Relaxed structures: Hg3Zn2Te5

In Hg3Zn2Te5, one Zn atom in 6 was replaced by V, Cu or Ga. All runs used one cell of 30 atoms, in which the atoms and the lattice relaxed.

Hg3Zn2Te5 (Cm), relaxed in r2SCAN:
{"group": "Cm", "cell": {"a": 7.833, "b": 22.524, "c": 4.5, "beta": 125.05}, "sites": [["Hg", "2a", 0.0018, 0, 0.0023], ["Hg", "4b", 0.0017, 0.1995, 0.0019], ["Te", "2a", 0.2316, 0.5, 0.2318], ["Te", "4b", 0.2349, 0.3061, 0.2349], ["Te", "4b", 0.273, 0.0998, 0.2727], ["Zn", "4b", 0.4987, 0.0974, 0.9984]]}

Hg3Zn2Te5 (Cm), relaxed in PBEsol:
{"group": "Cm", "cell": {"a": 7.765, "b": 22.346, "c": 4.458, "beta": 125.02}, "sites": [["Hg", "2a", 0.0023, 0, 0.0028], ["Hg", "4b", 0.0015, 0.1993, 0.0018], ["Te", "2a", 0.2325, 0.5, 0.2327], ["Te", "4b", 0.2346, 0.3059, 0.2347], ["Te", "4b", 0.2726, 0.0998, 0.2722], ["Zn", "4b", 0.4989, 0.0974, 0.9985]]}

Hg3Zn2Te5 (Cm), relaxed in r2SCAN+D3(BJ)-ATM:
{"group": "Cm", "cell": {"a": 7.796, "b": 22.418, "c": 4.477, "beta": 125.04}, "sites": [["Hg", "2a", 0.0018, 0, 0.0023], ["Hg", "4b", 0.0022, 0.1997, 0.0024], ["Te", "2a", 0.2315, 0.5, 0.2317], ["Te", "4b", 0.2349, 0.3063, 0.235], ["Te", "4b", 0.2729, 0.0998, 0.2726], ["Zn", "4b", 0.4983, 0.0973, 0.998]]}

Hg3Zn2Te5 (Cm), relaxed in HSE06:
{"group": "Cm", "cell": {"a": 7.839, "b": 22.57, "c": 4.513, "beta": 125.14}, "sites": [["Hg", "2a", 0.0018, 0, 0.0017], ["Hg", "4b", 0.0009, 0.1993, 0.0009], ["Te", "2a", 0.2339, 0.5, 0.2339], ["Te", "4b", 0.2363, 0.3053, 0.2364], ["Te", "4b", 0.2707, 0.0998, 0.2708], ["Zn", "4b", 0.4992, 0.0977, 0.9991]]}

Hg3Zn2Te5 (Cm), relaxed in HISS:
{"group": "Cm", "cell": {"a": 7.786, "b": 22.422, "c": 4.483, "beta": 125.15}, "sites": [["Hg", "2a", 0.0016, 0, 0.0016], ["Hg", "4b", 0.0013, 0.1994, 0.0012], ["Te", "2a", 0.234, 0.5, 0.2341], ["Te", "4b", 0.2366, 0.3053, 0.2367], ["Te", "4b", 0.2703, 0.0998, 0.2703], ["Zn", "4b", 0.4991, 0.0977, 0.9989]]}

V substituting for Zn in Hg3Zn2Te5 (Cm), 1 in 6, spin-polarized, relaxed in r2SCAN:
30
Lattice="-4.5596 -0.0006 -6.3767 -9.1068 -0.0004 6.368 2.2806 11.262 3.1888" pbc="T T T"
Zn -6.731 2.192 -3.206
Zn -2.381 2.193 -3.241
Te -8.94 2.25 -1.728
Te -4.547 2.247 -1.722
Te -4.551 6.888 -1.502
Te -4.549 11.255 -1.491
Hg -0.04 4.514 -0.051
Hg -9.068 4.505 0.031
Hg -4.56 4.502 0.021
Zn -4.545 9.066 0.01
Zn -0.02 9.078 -0.024
Te -6.822 9.011 1.434
Te -2.274 9.019 1.438
Te -11.413 0.001 1.641
Te -11.416 4.362 1.616
Te -6.817 4.325 1.737
Te -2.267 4.378 1.684
Te -6.824 0.046 1.755
Hg -11.411 6.753 3.14
Hg -6.818 6.769 3.177
Hg -2.265 6.779 3.19
Hg -6.791 11.242 3.205
Hg -2.291 11.247 3.205
V -6.81 2.205 3.422
Te -9.265 2.246 4.587
Te -9.128 6.908 4.818
Te -4.542 6.893 4.872
Zn -4.544 9.07 6.376
Te -6.847 8.998 7.765
Hg -6.861 11.234 9.506

V substituting for Zn in Hg3Zn2Te5 (Cm), 1 in 6, spin-polarized, relaxed in PBEsol:
30
Lattice="-4.5103 -0.0001 -6.3261 -9.0016 -0.0021 6.3126 2.2569 11.1549 3.1619" pbc="T T T"
Zn -6.673 2.171 -3.178
Zn -2.327 2.173 -3.199
Hg -2.274 6.693 -3.188
Te -8.891 2.231 -1.73
Te -4.497 2.225 -1.708
Te -4.507 6.817 -1.491
Te -4.501 11.152 -1.489
Hg -8.973 4.471 0.017
Hg -4.507 4.455 0.018
Zn -4.495 8.981 0.002
Zn -0.016 8.991 -0.016
Te -6.749 8.918 1.413
Te -2.252 8.933 1.428
Te -11.278 0.001 1.632
Te -11.277 4.324 1.615
Te -6.757 0.078 1.744
Te -6.745 4.252 1.728
Te -2.242 4.334 1.667
Hg -6.749 6.694 3.144
Hg -2.242 6.713 3.158
Hg -6.723 11.129 3.161
Hg -2.268 11.142 3.174
V -6.717 2.183 3.346
Te -9.089 2.223 4.528
Te -9.02 6.83 4.788
Te -4.495 6.835 4.823
Hg -9.024 4.453 6.271
Zn -4.499 8.995 6.323
Te -6.766 8.912 7.712
Hg -6.767 11.137 9.428

V substituting for Zn in Hg3Zn2Te5 (Cm), 1 in 6, spin-polarized, relaxed in r2SCAN+D3(BJ)-ATM:
30
Lattice="-4.5386 -0.0006 -6.3433 -9.0648 -0.0006 6.3346 2.2702 11.2064 3.172" pbc="T T T"
Zn -6.694 2.179 -3.192
Zn -2.375 2.18 -3.227
Te -8.892 2.239 -1.719
Te -4.525 2.237 -1.71
Te -4.53 6.857 -1.494
Te -4.528 11.198 -1.485
Hg -0.041 4.496 -0.057
Hg -9.024 4.487 0.028
Hg -4.541 4.484 0.021
Zn -4.523 9.023 0.013
Zn -0.021 9.036 -0.023
Te -6.789 8.966 1.428
Te -2.263 8.974 1.431
Te -11.361 0 1.629
Te -11.364 4.337 1.603
Te -6.785 4.295 1.732
Te -2.256 4.354 1.673
Te -6.793 0.052 1.752
Hg -11.36 6.713 3.12
Hg -6.785 6.731 3.158
Hg -2.254 6.742 3.172
Hg -6.757 11.187 3.19
Hg -2.284 11.191 3.191
V -6.777 2.193 3.42
Te -9.228 2.235 4.561
Te -9.087 6.878 4.789
Te -4.52 6.863 4.847
Zn -4.523 9.028 6.347
Te -6.816 8.951 7.722
Hg -6.83 11.177 9.453

V substituting for Zn in Hg3Zn2Te5 (Cm), 1 in 6, spin-polarized, relaxed in HSE06:
30
Lattice="-4.5797 -0.0006 -6.3408 -9.1613 0.0008 6.3425 2.2896 11.2729 3.1716" pbc="T T T"
Zn -6.757 2.203 -3.186
Zn -2.42 2.204 -3.224
Te -8.955 2.25 -1.706
Te -4.577 2.249 -1.69
Te -4.572 6.878 -1.507
Te -4.573 11.262 -1.494
Hg -9.097 0.002 0.028
Hg -9.096 4.483 0.042
Hg -4.599 4.506 0.039
Hg -0.045 4.517 -0.048
Zn -4.574 9.067 0.014
Te -2.286 9.027 1.444
Te -6.859 9.031 1.451
Te -11.474 0.004 1.616
Te -11.478 4.386 1.595
Te -6.852 0.028 1.737
Te -6.849 4.363 1.724
Te -2.283 4.404 1.665
Hg -11.476 6.766 3.127
Hg 2.251 11.252 3.119
Hg -6.848 6.787 3.161
Hg -2.286 6.788 3.184
Hg -2.314 11.254 3.201
V -6.863 2.21 3.458
Te -9.373 2.252 4.593
Te -9.178 6.899 4.782
Te -4.571 6.872 4.846
Zn -9.185 9.081 6.309
Zn -4.566 9.063 6.339
Te -6.889 9.011 7.737

V substituting for Zn in Hg3Zn2Te5 (Cm), 1 in 6, spin-polarized, relaxed in HISS:
30
Lattice="-4.5489 -0.0006 -6.3083 -9.1031 0.0011 6.3123 2.274 11.2158 3.1554" pbc="T T T"
Zn -6.718 2.193 -3.17
Zn -2.397 2.194 -3.208
Te -8.884 2.238 -1.671
Te -4.547 2.238 -1.685
Te -4.54 6.846 -1.505
Te -4.547 11.203 -1.482
Hg -9.043 4.471 0.042
Hg -4.56 4.486 0.023
Hg -0.048 4.501 -0.035
Zn -4.547 9.018 0.016
Te -6.818 8.985 1.446
Te -2.271 8.977 1.436
Te -11.399 0.004 1.612
Te -11.402 4.366 1.592
Te -6.8 4.372 1.696
Te -2.275 4.385 1.661
Hg -11.398 6.735 3.113
Hg -6.806 6.761 3.149
Hg 2.233 11.189 3.115
Hg -2.274 6.755 3.169
Hg -6.77 11.208 3.187
Hg -2.289 11.197 3.172
V -6.819 2.198 3.426
Te -9.327 2.242 4.6
Te -4.545 6.835 4.82
Te -9.119 6.861 4.762
Te -4.529 11.213 4.864
Zn -9.125 9.031 6.279
Zn -4.539 9.009 6.309
Te -6.845 8.968 7.705

Cu substituting for Zn in Hg3Zn2Te5 (Cm), 1 in 6, relaxed in r2SCAN:
30
Lattice="-4.474 -0.0019 -6.3984 -8.942 0.0125 6.3942 2.2283 11.2302 3.2088" pbc="T T T"
Te -6.718 0.012 -4.682
Zn -6.724 2.19 -3.163
Zn -2.224 2.189 -3.176
Te -8.998 2.247 -1.783
Te -4.474 2.248 -1.727
Te -4.479 6.878 -1.501
Hg -8.88 0.052 -0.014
Hg -8.885 4.445 -0.026
Hg -4.523 4.496 0.013
Zn -4.48 9.049 0.012
Te -6.719 9.008 1.465
Te -2.241 8.996 1.462
Te -11.17 0.022 1.702
Te -11.175 4.359 1.678
Te -2.246 4.356 1.7
Te -6.71 0.067 1.776
Te -6.715 4.281 1.758
Hg -6.72 6.717 3.133
Cu -6.7 2.183 3.227
Hg -11.169 6.738 3.18
Hg -2.256 6.751 3.192
Hg -2.297 11.227 3.22
Te -8.891 2.257 4.6
Te -8.936 6.885 4.903
Te -4.496 6.873 4.903
Hg -8.949 0.07 6.365
Hg -8.958 4.447 6.35
Zn -8.937 9.068 6.406
Zn -4.483 9.064 6.393
Te -6.71 9.011 7.871

Cu substituting for Zn in Hg3Zn2Te5 (Cm), 1 in 6, relaxed in PBEsol:
30
Lattice="-4.4371 -0.0028 -6.336 -8.8646 0.0086 6.3293 2.2138 11.1301 3.1764" pbc="T T T"
Te -6.662 0.011 -4.643
Zn -6.67 2.169 -3.13
Te -8.93 2.225 -1.769
Te -4.435 2.227 -1.711
Te -4.44 6.809 -1.487
Hg -8.81 0.045 -0.02
Hg -8.811 4.402 -0.023
Hg -4.483 4.45 0.016
Zn -4.439 8.967 0.01
Te -6.66 8.924 1.449
Te -2.218 8.914 1.447
Te -11.075 0.019 1.676
Te -6.658 4.238 1.742
Te -11.078 4.319 1.661
Te -2.225 4.318 1.681
Te -6.655 0.073 1.752
Hg -11.073 6.678 3.15
Hg -6.658 6.655 3.104
Zn -11.064 2.177 3.188
Cu -6.641 2.16 3.193
Hg -2.233 6.69 3.16
Hg -2.27 11.127 3.184
Te -8.803 2.233 4.55
Te -8.856 6.814 4.851
Te -4.455 6.805 4.852
Hg -8.873 0.062 6.299
Hg -8.876 4.403 6.292
Zn -8.856 8.983 6.34
Zn -4.438 8.984 6.322
Te -6.646 8.926 7.791

Cu substituting for Zn in Hg3Zn2Te5 (Cm), 1 in 6, relaxed in r2SCAN+D3(BJ)-ATM:
30
Lattice="-4.4512 -0.0019 -6.3688 -8.8957 0.0097 6.3642 2.2191 11.1774 3.1924" pbc="T T T"
Te -6.684 0.011 -4.66
Zn -2.212 2.176 -3.16
Zn -6.688 2.177 -3.146
Te -8.951 2.236 -1.775
Te -4.45 2.238 -1.718
Te -4.454 6.848 -1.496
Hg -8.835 0.051 -0.014
Hg -8.836 4.428 -0.029
Hg -4.5 4.479 0.01
Zn -4.455 9.007 0.013
Te -6.683 8.965 1.457
Te -2.227 8.952 1.454
Te -11.113 0.019 1.693
Te -11.116 4.331 1.667
Te -6.68 4.255 1.75
Te -2.233 4.331 1.691
Te -6.675 0.065 1.769
Hg -6.684 6.681 3.113
Cu -6.665 2.168 3.214
Hg -11.109 6.698 3.16
Hg -2.243 6.714 3.173
Hg -2.283 11.173 3.203
Te -8.845 2.244 4.578
Te -4.473 6.843 4.879
Te -8.888 6.853 4.879
Hg -8.904 0.068 6.336
Hg -8.911 4.428 6.318
Zn -8.888 9.025 6.377
Zn -4.459 9.021 6.365
Te -6.673 8.965 7.835

Cu substituting for Zn in Hg3Zn2Te5 (Cm), 1 in 6, relaxed in HSE06:
30
Lattice="-4.4968 -0.0019 -6.3738 -9.004 0.0022 6.3811 2.2482 11.2553 3.1903" pbc="T T T"
Te -6.75 0.008 -4.676
Zn -2.241 2.2 -3.159
Zn -6.759 2.199 -3.143
Te -9.037 2.248 -1.754
Te -4.5 2.249 -1.702
Te -4.497 6.868 -1.504
Hg -8.943 0.043 -0.002
Hg -8.944 4.447 -0.006
Hg -4.547 4.495 0.03
Zn -4.502 9.059 0.009
Te -6.756 9.023 1.471
Te -2.249 9.015 1.467
Te -11.246 0.014 1.686
Te -6.754 4.313 1.745
Te -11.248 4.373 1.667
Te -2.253 4.38 1.684
Te -6.752 0.057 1.756
Hg -6.755 6.739 3.133
Cu -6.742 2.19 3.231
Hg -11.243 6.751 3.174
Hg -2.259 6.768 3.184
Hg -2.3 11.25 3.217
Te -8.964 2.251 4.604
Te -8.994 6.871 4.872
Te -4.515 6.86 4.874
Hg -9.013 0.054 6.348
Hg -9.018 4.446 6.339
Zn -9 9.071 6.379
Zn -4.512 9.071 6.361
Te -6.755 9.018 7.848

Ga substituting for Zn in Hg3Zn2Te5 (Cm), 1 in 6, relaxed in r2SCAN:
30
Lattice="-4.5078 0.0018 -6.4805 -8.9425 -0.001 6.4293 2.2533 11.3621 3.2376" pbc="T T T"
Zn -6.748 2.204 -3.287
Zn -2.269 2.208 -3.257
Hg -2.257 6.842 -3.24
Te -9.001 2.284 -1.77
Te -4.519 2.267 -1.79
Te -4.509 6.969 -1.515
Te -4.488 11.358 -1.498
Hg -4.392 0 -0.085
Hg -4.409 4.53 -0.086
Hg -9.008 4.604 -0.052
Zn -0.021 9.142 0.006
Zn -4.495 9.152 -0.021
Te -6.738 9.076 1.445
Te -2.268 9.084 1.46
Te -6.708 -0.001 1.702
Te -11.208 4.407 1.708
Te -6.716 4.399 1.678
Te -2.242 4.385 1.717
Ga -6.729 2.216 3.191
Hg -6.688 6.83 3.218
Hg -2.188 6.819 3.171
Hg -11.163 11.311 3.182
Hg -6.738 11.32 3.172
Te -8.962 2.27 4.699
Te -8.955 6.967 4.921
Te -4.441 6.99 4.93
Te -8.946 11.355 4.96
Hg -8.915 4.585 6.437
Zn -4.475 9.154 6.47
Te -6.722 9.081 7.909

Ga substituting for Zn in Hg3Zn2Te5 (Cm), 1 in 6, relaxed in PBEsol:
30
Lattice="-4.4706 0.0016 -6.4081 -8.8779 -0.001 6.3638 2.2349 11.2675 3.2016" pbc="T T T"
Zn -6.683 2.187 -3.25
Zn -2.247 2.19 -3.221
Hg -2.239 6.786 -3.203
Te -4.477 2.25 -1.764
Te -8.911 2.263 -1.74
Te -4.47 6.903 -1.497
Te -4.454 11.262 -1.489
Hg -4.378 0.001 -0.075
Hg -4.388 4.49 -0.07
Hg -8.943 4.551 -0.046
Zn -4.453 9.075 -0.019
Zn -0.016 9.066 0.006
Te -6.681 9.002 1.433
Te -2.244 9.01 1.449
Te -11.126 4.377 1.693
Te -6.668 4.384 1.656
Te -2.224 4.36 1.7
Hg -2.177 6.768 3.147
Hg -11.088 11.222 3.149
Hg -6.694 11.231 3.14
Ga -6.674 2.198 3.158
Hg -6.644 6.781 3.189
Te -8.904 2.251 4.66
Te -8.89 6.904 4.871
Te -4.41 6.919 4.877
Te -8.884 11.26 4.901
Te -4.426 11.252 4.873
Hg -8.857 4.538 6.369
Zn -4.44 9.07 6.402
Te -6.671 9.005 7.829

Ga substituting for Zn in Hg3Zn2Te5 (Cm), 1 in 6, relaxed in r2SCAN+D3(BJ)-ATM:
30
Lattice="-4.4851 0.0018 -6.451 -8.8928 -0.0012 6.3968 2.2422 11.3111 3.2226" pbc="T T T"
Zn -6.713 2.192 -3.268
Zn -2.258 2.196 -3.238
Te -8.953 2.275 -1.759
Te -4.497 2.257 -1.78
Te -4.484 6.942 -1.51
Te -4.463 11.307 -1.491
Hg -4.386 4.515 -0.09
Hg -8.959 4.59 -0.058
Zn -4.472 9.113 -0.02
Zn -0.022 9.103 0.008
Te -6.704 9.033 1.437
Te -2.257 9.043 1.454
Te -11.147 4.383 1.698
Te -6.68 4.376 1.666
Te -2.229 4.361 1.708
Hg -2.172 6.782 3.15
Hg -2.127 11.31 3.139
Ga -6.692 2.204 3.177
Hg -11.136 6.805 3.167
Hg -6.649 6.793 3.195
Hg -11.101 11.26 3.164
Hg -6.699 11.269 3.155
Te -8.916 2.261 4.678
Te -8.904 6.94 4.894
Te -4.414 6.964 4.902
Te -8.896 11.304 4.936
Te -4.428 11.309 4.914
Hg -8.865 4.568 6.4
Zn -4.451 9.115 6.44
Te -6.686 9.039 7.871

Ga substituting for Zn in Hg3Zn2Te5 (Cm), 1 in 6, relaxed in HSE06:
30
Lattice="-4.534 0.0028 -6.4527 -9.0552 -0.0022 6.444 2.2666 11.3287 3.2217" pbc="T T T"
Zn -6.785 2.212 -3.246
Zn -2.276 2.214 -3.234
Hg -2.277 6.83 -3.222
Te -4.534 2.26 -1.756
Te -9.057 2.268 -1.735
Te -4.54 6.923 -1.528
Te -4.535 11.328 -1.517
Hg -4.499 4.515 -0.032
Hg -9.091 4.568 -0.012
Hg 0.009 4.556 0.029
Zn -4.531 9.116 -0.01
Zn -0.006 9.107 0
Te -6.795 9.055 1.456
Te -2.271 9.057 1.462
Te -11.321 4.415 1.711
Te -6.793 4.41 1.691
Te -2.271 4.405 1.703
Ga -6.792 2.212 3.221
Hg -6.788 6.83 3.239
Hg -2.253 6.813 3.207
Hg -11.315 11.288 3.219
Hg -6.828 11.29 3.192
Hg -2.221 11.321 3.174
Te -9.058 2.261 4.72
Te -9.062 6.916 4.917
Te -4.517 6.94 4.914
Te -9.056 11.323 4.941
Te -4.524 11.322 4.914
Zn -4.527 9.113 6.464
Te -6.794 9.062 7.913
